Relaxed structures: WIr3

In WIr3, one W atom in 6 was replaced by Cu or Ru. All runs used one cell of 24 atoms, in which the atoms and the lattice relaxed.

WIr3 (P63/mmc), relaxed in r2SCAN+D3(BJ):
{"group": "P6_3/mmc", "cell": {"a": 5.489, "c": 4.384}, "sites": [["Ir", "6h", 0.1664, 0.3327, 0.25], ["W", "2d", "1/3", "2/3", 0.75]]}

Cu substituting for W in WIr3 (P63/mmc), 1 in 6, relaxed in r2SCAN:
{"group": "R32", "cell": {"a": 9.505, "c": 13.194}, "sites": [["Cu", "3b", 0, 0, 0.5], ["Ir", "9d", 0, 0.8323, 0], ["Ir", "9e", 0, 0.5015, 0.5], ["Ir", "18f", 0.0004, 0.8328, 0.6682], ["Ir", "18f", 0.0009, 0.501, 0.8332], ["W", "6c", 0, 0, 0.169], ["W", "9d", 0, 0.3342, 0]]}

Cu substituting for W in WIr3 (P63/mmc), 1 in 6, relaxed in PBEsol:
{"group": "R32", "cell": {"a": 9.471, "c": 13.148}, "sites": [["Cu", "3b", 0, 0, 0.5], ["Ir", "9d", 0, 0.8321, 0], ["Ir", "9e", 0, 0.5015, 0.5], ["Ir", "18f", 0.0003, 0.8329, 0.6681], ["Ir", "18f", 0.0008, 0.501, 0.8333], ["W", "6c", 0, 0, 0.1687], ["W", "9d", 0, 0.3341, 0]]}

Cu substituting for W in WIr3 (P63/mmc), 1 in 6, relaxed in r2SCAN+D3(BJ):
{"group": "R32", "cell": {"a": 9.471, "c": 13.15}, "sites": [["Cu", "3b", 0, 0, 0.5], ["Ir", "9d", 0, 0.8323, 0], ["Ir", "9e", 0, 0.5014, 0.5], ["Ir", "18f", 0.0004, 0.8329, 0.6681], ["Ir", "18f", 0.0007, 0.5009, 0.8333], ["W", "6c", 0, 0, 0.1689], ["W", "9d", 0, 0.3341, 0]]}

Cu substituting for W in WIr3 (P63/mmc), 1 in 6, relaxed in HISS:
{"group": "R32", "cell": {"a": 9.424, "c": 13.097}, "sites": [["Cu", "3b", 0, 0, 0.5], ["Ir", "9d", 0, 0.8322, 0], ["Ir", "9e", 0, 0.5018, 0.5], ["Ir", "18f", 0.0005, 0.8323, 0.6687], ["Ir", "18f", 0.0016, 0.5016, 0.8332], ["W", "6c", 0, 0, 0.1693], ["W", "9d", 0, 0.3346, 0]]}

Cu substituting for W in WIr3 (P63/mmc), 1 in 6, relaxed in HSE06:
{"group": "R32", "cell": {"a": 9.462, "c": 13.144}, "sites": [["Cu", "3b", 0, 0, 0.5], ["Ir", "9d", 0, 0.8322, 0], ["Ir", "9e", 0, 0.5017, 0.5], ["Ir", "18f", 0.0004, 0.8324, 0.6687], ["Ir", "18f", 0.0013, 0.5015, 0.8332], ["W", "6c", 0, 0, 0.1693], ["W", "9d", 0, 0.3345, 0]]}

Ru substituting for W in WIr3 (P63/mmc), 1 in 6, relaxed in r2SCAN:
{"group": "R32", "cell": {"a": 9.535, "c": 13.159}, "sites": [["Ir", "9d", 0, 0.5012, 0], ["Ir", "9e", 0, 0.8321, 0.5], ["Ir", "18f", 0.001, 0.5013, 0.3339], ["Ir", "18f", 0.0011, 0.8354, 0.1671], ["Ru", "3a", 0, 0, 0], ["W", "6c", 0, 0, 0.3338], ["W", "9e", 0, 0.3327, 0.5]]}

Ru substituting for W in WIr3 (P63/mmc), 1 in 6, relaxed in PBEsol:
{"group": "R32", "cell": {"a": 9.501, "c": 13.117}, "sites": [["Ir", "9d", 0, 0.8321, 0], ["Ir", "9e", 0, 0.5011, 0.5], ["Ir", "18f", 0.0006, 0.5011, 0.8338], ["Ir", "18f", 0.0009, 0.8352, 0.667], ["Ru", "3b", 0, 0, 0.5], ["W", "6c", 0, 0, 0.1661], ["W", "9d", 0, 0.3328, 0]]}

Ru substituting for W in WIr3 (P63/mmc), 1 in 6, relaxed in r2SCAN+D3(BJ):
{"group": "R32", "cell": {"a": 9.502, "c": 13.118}, "sites": [["Ir", "9d", 0, 0.8321, 0], ["Ir", "9e", 0, 0.5012, 0.5], ["Ir", "18f", 0.0009, 0.5012, 0.8338], ["Ir", "18f", 0.001, 0.8354, 0.6671], ["Ru", "3b", 0, 0, 0.5], ["W", "6c", 0, 0, 0.1662], ["W", "9d", 0, 0.3327, 0]]}

Ru substituting for W in WIr3 (P63/mmc), 1 in 6, relaxed in HISS:
{"group": "R32", "cell": {"a": 9.454, "c": 13.047}, "sites": [["Ir", "9d", 0, 0.8317, 0], ["Ir", "9e", 0, 0.5017, 0.5], ["Ir", "18f", 0.0014, 0.8358, 0.6673], ["Ir", "18f", 0.002, 0.5023, 0.8338], ["Ru", "3b", 0, 0, 0.5], ["W", "6c", 0, 0, 0.1666], ["W", "9d", 0, 0.3325, 0]]}

Ru substituting for W in WIr3 (P63/mmc), 1 in 6, relaxed in HSE06:
{"group": "R32", "cell": {"a": 9.493, "c": 13.092}, "sites": [["Ir", "9d", 0, 0.8318, 0], ["Ir", "9e", 0, 0.5015, 0.5], ["Ir", "18f", 0.0013, 0.8359, 0.6672], ["Ir", "18f", 0.0014, 0.5018, 0.8339], ["Ru", "3b", 0, 0, 0.5], ["W", "6c", 0, 0, 0.1662], ["W", "9d", 0, 0.3325, 0]]}
